Computed properties of Mn2Fe5NiB4 (Pm)

This crystal was derived from Mn2Fe5CoB4 (Pm; itself made from Fe2B by substitution) by replacing Co by Ni.

We optimised the atoms and lattice with plane-wave LDA in VASP, keeping the symmetry. For comparison we relaxed it with the machine-learned potential PET-OMat-S.

Computing times, on virtual CPUs of a shared server
Method | k-points | One run
LDA (VASP) | 6×8×6 | 2.5 min on 16 CPUs
PET-OMat-S | n/a | under 1 s on 1 CPU
One run is the wall time to compute the 12-atom cell from scratch, at fixed geometry with those k-points, plus any analysis of its bands, orbitals and charges, which differs between methods.

The density of states is a broadened average over interpolated bands, and can be 20% or more from the value at the Fermi level itself. The formation energy's elemental references include antiferromagnetic fcc Mn. Bulk Mn2Fe5NiB4 was computed with parallel spins. At its relaxed geometry under LDA, one antiparallel start ends about 25 meV per magnetic atom higher, and no other order was tried.

The crystal is monoclinic, Pm (No. 6), with a = 4.967 Å, b = 4.018 Å, c = 4.979 Å, β = 90.7°. Its sites are B 2c (0.995, 0.255, 0.999), 2c (0.503, 0.254, 0.501); Mn 1b (0.343, 1/2, 0.156), 1a (0.340, 0, 0.844); Fe 1a (0.656, 0, 0.161), 1b (0.652, 1/2, 0.846), 1b (0.840, 1/2, 0.337), 1b (0.164, 1/2, 0.662), 1a (0.167, 0, 0.333); Ni 1a (0.840, 0, 0.662).

At 0 K, PET-OMat-S finds no imaginary vibration at the zone centre.

Property | LDA | PET-OMat-S
Formation energy (eV/atom) | −0.404 | −0.289
Spin moment per atom (μB) | 0.52 | n/a
Volume per atom (Å³) | 8.28 | 8.98
Bulk modulus (GPa) | n/a | 160
Density of states within 0.4 eV of E_F (states/eV per atom) | 1.04 | n/a

It has no band gap in LDA, and the states at the Fermi level are mainly Fe d and Mn d. In Quantum ESPRESSO, LDA gives a spin moment per atom of 0.60 μB.